Relaxed structures: Au2AgCuIn2

In Au2AgCuIn2, every Ag atom was replaced by Pd or Sn. Each began in the structure of Au2AgCuIn2, and the atoms and the lattice relaxed within its symmetry.

Au2AgCuIn2 (C2), relaxed in r2SCAN:
{"group": "C2", "cell": {"a": 8.942, "b": 5.498, "c": 5.258, "beta": 120.99}, "sites": [["Ag", "2a", 0, 0.001, 0], ["Au", "4c", 0.2202, 0.3745, 0.4111], ["Cu", "2b", 0, 0.1139, 0.5], ["In", "4c", 0.1322, 0.568, 0.8528]]}

Au2PdCuIn2 (C2), relaxed in r2SCAN:
{"group": "C2", "cell": {"a": 8.496, "b": 5.704, "c": 5.214, "beta": 122.08}, "sites": [["Au", "4c", 0.1909, 0.3641, 0.4347], ["Cu", "2b", 0, 0.0341, 0.5], ["In", "4c", 0.151, 0.6149, 0.8966], ["Pd", "2a", 0, 0.0078, 0]]}
